Relaxed structures: BaCuSn3

Biaxial strain was applied to BaCuSn3 in the (100) plane. Positive strain is tensile. Indices refer to the conventional cell of the ordered crystal (I4mm). The atoms and the rest of the lattice relaxed, so that the only stress is the imposed one.

BaCuSn3 (I4mm), relaxed in BEEF-vdW (VASP):
{"group": "I4mm", "cell": {"a": 5.025, "c": 11.188}, "sites": [["Ba", "2a", 0, 0, 0.0001], ["Cu", "2a", 0, 0, 0.6494], ["Sn", "2a", 0, 0, 0.4108], ["Sn", "4b", 0, 0.5, 0.2492]]}

BaCuSn3 (I4mm), relaxed in optB88-vdW (SIESTA):
{"group": "I4mm", "cell": {"a": 5.031, "c": 11.045}, "sites": [["Ba", "2a", 0, 0, 0.0001], ["Cu", "2a", 0, 0, 0.6508], ["Sn", "2a", 0, 0, 0.4118], ["Sn", "4b", 0, 0.5, 0.248]]}

BaCuSn3 (I4mm), -1% biaxial strain in the (100) plane, relaxed in r2SCAN (our DFT code):
{"group": "Imm2", "cell": {"a": 4.895, "b": 5.002, "c": 10.903}, "sites": [["Ba", "2a", 0, 0, 0.9997], ["Cu", "2a", 0, 0, 0.3498], ["Sn", "2a", 0, 0, 0.5896], ["Sn", "2b", 0, 0.5, 0.2527], ["Sn", "2b", 0, 0.5, 0.7495]]}

BaCuSn3 (I4mm), -1% biaxial strain in the (100) plane, relaxed in PBEsol (our DFT code):
{"group": "Imm2", "cell": {"a": 4.844, "b": 4.948, "c": 10.745}, "sites": [["Ba", "2a", 0, 0, 0.001], ["Cu", "2a", 0, 0, 0.3487], ["Sn", "2a", 0, 0, 0.588], ["Sn", "2b", 0, 0.5, 0.2536], ["Sn", "2b", 0, 0.5, 0.7501]]}

BaCuSn3 (I4mm), -1% biaxial strain in the (100) plane, relaxed in BEEF-vdW (VASP):
{"group": "Imm2", "cell": {"a": 4.974, "b": 5.09, "c": 11.08}, "sites": [["Ba", "2a", 0, 0, 0.9999], ["Cu", "2a", 0, 0, 0.3498], ["Sn", "2a", 0, 0, 0.5893], ["Sn", "2b", 0, 0.5, 0.2532], ["Sn", "2b", 0, 0.5, 0.7491]]}

BaCuSn3 (I4mm), -1% biaxial strain in the (100) plane, relaxed in HSE06 (our DFT code):
{"group": "Imm2", "cell": {"a": 4.893, "b": 5.048, "c": 10.968}, "sites": [["Ba", "2a", 0, 0, 0.9987], ["Cu", "2a", 0, 0, 0.3512], ["Sn", "2a", 0, 0, 0.5912], ["Sn", "2b", 0, 0.5, 0.2538], ["Sn", "2b", 0, 0.5, 0.7464]]}

BaCuSn3 (I4mm), -1% biaxial strain in the (100) plane, relaxed in optB88-vdW (SIESTA):
{"group": "Imm2", "cell": {"a": 4.98, "b": 5.098, "c": 10.937}, "sites": [["Ba", "2a", 0, 0, 0.9999], ["Cu", "2a", 0, 0, 0.3483], ["Sn", "2a", 0, 0, 0.5885], ["Sn", "2b", 0, 0.5, 0.2545], ["Sn", "2b", 0, 0.5, 0.7501]]}

BaCuSn3 (I4mm), -0.5% biaxial strain in the (100) plane, relaxed in r2SCAN (our DFT code):
{"group": "Imm2", "cell": {"a": 4.92, "b": 4.972, "c": 10.958}, "sites": [["Ba", "2a", 0, 0, 0.9997], ["Cu", "2a", 0, 0, 0.3501], ["Sn", "2a", 0, 0, 0.5895], ["Sn", "2b", 0, 0.5, 0.2517], ["Sn", "2b", 0, 0.5, 0.7502]]}

BaCuSn3 (I4mm), -0.5% biaxial strain in the (100) plane, relaxed in PBEsol (our DFT code):
{"group": "Imm2", "cell": {"a": 4.868, "b": 4.918, "c": 10.799}, "sites": [["Ba", "2a", 0, 0, 0.001], ["Cu", "2a", 0, 0, 0.3491], ["Sn", "2a", 0, 0, 0.5878], ["Sn", "2b", 0, 0.5, 0.2524], ["Sn", "2b", 0, 0.5, 0.7509]]}

BaCuSn3 (I4mm), -0.5% biaxial strain in the (100) plane, relaxed in BEEF-vdW (VASP):
{"group": "Imm2", "cell": {"a": 4.999, "b": 5.057, "c": 11.136}, "sites": [["Ba", "2a", 0, 0, 0.9999], ["Cu", "2a", 0, 0, 0.3502], ["Sn", "2a", 0, 0, 0.5892], ["Sn", "2b", 0, 0.5, 0.252], ["Sn", "2b", 0, 0.5, 0.75]]}

BaCuSn3 (I4mm), -0.5% biaxial strain in the (100) plane, relaxed in HSE06 (our DFT code):
{"group": "Imm2", "cell": {"a": 4.918, "b": 5.028, "c": 11.024}, "sites": [["Ba", "2a", 0, 0, 0.9986], ["Cu", "2a", 0, 0, 0.3515], ["Sn", "2a", 0, 0, 0.5912], ["Sn", "2b", 0, 0.5, 0.2532], ["Sn", "2b", 0, 0.5, 0.7468]]}

BaCuSn3 (I4mm), -0.5% biaxial strain in the (100) plane, relaxed in optB88-vdW (SIESTA):
{"group": "Imm2", "cell": {"a": 5.005, "b": 5.065, "c": 10.993}, "sites": [["Ba", "2a", 0, 0, 0], ["Cu", "2a", 0, 0, 0.3487], ["Sn", "2a", 0, 0, 0.5883], ["Sn", "2b", 0, 0.5, 0.2533], ["Sn", "2b", 0, 0.5, 0.751]]}

BaCuSn3 (I4mm), +0.5% biaxial strain in the (100) plane, relaxed in r2SCAN (our DFT code):
{"group": "Imm2", "cell": {"a": 4.917, "b": 4.969, "c": 11.069}, "sites": [["Ba", "2a", 0, 0, 0.0005], ["Cu", "2a", 0, 0, 0.6493], ["Sn", "2a", 0, 0, 0.4104], ["Sn", "2b", 0, 0.5, 0.25], ["Sn", "2b", 0, 0.5, 0.7485]]}

BaCuSn3 (I4mm), +0.5% biaxial strain in the (100) plane, relaxed in PBEsol (our DFT code):
{"group": "Imm2", "cell": {"a": 4.868, "b": 4.917, "c": 10.907}, "sites": [["Ba", "2a", 0, 0, 0.9991], ["Cu", "2a", 0, 0, 0.6502], ["Sn", "2a", 0, 0, 0.4122], ["Sn", "2b", 0, 0.5, 0.2493], ["Sn", "2b", 0, 0.5, 0.7479]]}

BaCuSn3 (I4mm), +0.5% biaxial strain in the (100) plane, relaxed in BEEF-vdW (VASP):
{"group": "Imm2", "cell": {"a": 4.997, "b": 5.049, "c": 11.248}, "sites": [["Ba", "2a", 0, 0, 0.0002], ["Cu", "2a", 0, 0, 0.649], ["Sn", "2a", 0, 0, 0.4108], ["Sn", "2b", 0, 0.5, 0.2502], ["Sn", "2b", 0, 0.5, 0.7485]]}

BaCuSn3 (I4mm), +0.5% biaxial strain in the (100) plane, relaxed in HSE06 (our DFT code):
{"group": "Imm2", "cell": {"a": 4.851, "b": 4.967, "c": 11.134}, "sites": [["Ba", "2a", 0, 0, 0.0021], ["Cu", "2a", 0, 0, 0.6465], ["Sn", "2a", 0, 0, 0.4093], ["Sn", "2b", 0, 0.5, 0.2536], ["Sn", "2b", 0, 0.5, 0.7472]]}

BaCuSn3 (I4mm), +0.5% biaxial strain in the (100) plane, relaxed in optB88-vdW (SIESTA):
{"group": "Imm2", "cell": {"a": 4.997, "b": 5.055, "c": 11.103}, "sites": [["Ba", "2a", 0, 0, 0.0002], ["Cu", "2a", 0, 0, 0.6503], ["Sn", "2a", 0, 0, 0.4119], ["Sn", "2b", 0, 0.5, 0.2493], ["Sn", "2b", 0, 0.5, 0.7471]]}

BaCuSn3 (I4mm), +1% biaxial strain in the (100) plane, relaxed in r2SCAN (our DFT code):
{"group": "Imm2", "cell": {"a": 4.886, "b": 4.994, "c": 11.124}, "sites": [["Ba", "2a", 0, 0, 0.0007], ["Cu", "2a", 0, 0, 0.6489], ["Sn", "2a", 0, 0, 0.4104], ["Sn", "2b", 0, 0.5, 0.251], ["Sn", "2b", 0, 0.5, 0.7477]]}

BaCuSn3 (I4mm), +1% biaxial strain in the (100) plane, relaxed in PBEsol (our DFT code):
{"group": "Imm2", "cell": {"a": 4.84, "b": 4.942, "c": 10.962}, "sites": [["Ba", "2a", 0, 0, 0.9993], ["Cu", "2a", 0, 0, 0.6498], ["Sn", "2a", 0, 0, 0.4122], ["Sn", "2b", 0, 0.5, 0.2504], ["Sn", "2b", 0, 0.5, 0.7471]]}

BaCuSn3 (I4mm), +1% biaxial strain in the (100) plane, relaxed in BEEF-vdW (VASP):
{"group": "Imm2", "cell": {"a": 4.968, "b": 5.074, "c": 11.304}, "sites": [["Ba", "2a", 0, 0, 0.0004], ["Cu", "2a", 0, 0, 0.6486], ["Sn", "2a", 0, 0, 0.4108], ["Sn", "2b", 0, 0.5, 0.2512], ["Sn", "2b", 0, 0.5, 0.7477]]}

BaCuSn3 (I4mm), +1% biaxial strain in the (100) plane, relaxed in HSE06 (our DFT code):
{"group": "Imm2", "cell": {"a": 4.826, "b": 4.992, "c": 11.19}, "sites": [["Ba", "2a", 0, 0, 0.0023], ["Cu", "2a", 0, 0, 0.6461], ["Sn", "2a", 0, 0, 0.4091], ["Sn", "2b", 0, 0.5, 0.2543], ["Sn", "2b", 0, 0.5, 0.7469]]}

BaCuSn3 (I4mm), +1% biaxial strain in the (100) plane, relaxed in optB88-vdW (SIESTA):
{"group": "Imm2", "cell": {"a": 4.965, "b": 5.081, "c": 11.158}, "sites": [["Ba", "2a", 0, 0, 0.0002], ["Cu", "2a", 0, 0, 0.6499], ["Sn", "2a", 0, 0, 0.412], ["Sn", "2b", 0, 0.5, 0.2504], ["Sn", "2b", 0, 0.5, 0.7461]]}

BaCuSn3 (I4mm), +1% biaxial strain in the (100) plane, other dimensions held, relaxed in r2SCAN (our DFT code):
{"group": "Imm2", "cell": {"a": 4.945, "b": 4.994, "c": 11.124}, "sites": [["Ba", "2a", 0, 0, 0.0004], ["Cu", "2a", 0, 0, 0.6495], ["Sn", "2a", 0, 0, 0.4102], ["Sn", "2b", 0, 0.5, 0.25], ["Sn", "2b", 0, 0.5, 0.7486]]}

BaCuSn3 (I4mm), +1% biaxial strain in the (100) plane, other dimensions held, relaxed in PBEsol (our DFT code):
{"group": "Imm2", "cell": {"a": 4.893, "b": 4.942, "c": 10.962}, "sites": [["Ba", "2a", 0, 0, 0.999], ["Cu", "2a", 0, 0, 0.6504], ["Sn", "2a", 0, 0, 0.412], ["Sn", "2b", 0, 0.5, 0.2494], ["Sn", "2b", 0, 0.5, 0.7479]]}

BaCuSn3 (I4mm), +1% biaxial strain in the (100) plane, other dimensions held, relaxed in BEEF-vdW (VASP):
{"group": "Imm2", "cell": {"a": 5.024, "b": 5.074, "c": 11.304}, "sites": [["Ba", "2a", 0, 0, 0.0001], ["Cu", "2a", 0, 0, 0.6492], ["Sn", "2a", 0, 0, 0.4106], ["Sn", "2b", 0, 0.5, 0.2502], ["Sn", "2b", 0, 0.5, 0.7486]]}

BaCuSn3 (I4mm), +1% biaxial strain in the (100) plane, other dimensions held, relaxed in HSE06 (our DFT code):
{"group": "Imm2", "cell": {"a": 4.943, "b": 4.992, "c": 11.19}, "sites": [["Ba", "2a", 0, 0, 0.0017], ["Cu", "2a", 0, 0, 0.6475], ["Sn", "2a", 0, 0, 0.4088], ["Sn", "2b", 0, 0.5, 0.2526], ["Sn", "2b", 0, 0.5, 0.7483]]}

BaCuSn3 (I4mm), +1% biaxial strain in the (100) plane, other dimensions held, relaxed in optB88-vdW (SIESTA):
{"group": "Imm2", "cell": {"a": 5.03, "b": 5.081, "c": 11.158}, "sites": [["Ba", "2a", 0, 0, 0.0001], ["Cu", "2a", 0, 0, 0.6504], ["Sn", "2a", 0, 0, 0.4117], ["Sn", "2b", 0, 0.5, 0.2492], ["Sn", "2b", 0, 0.5, 0.7473]]}
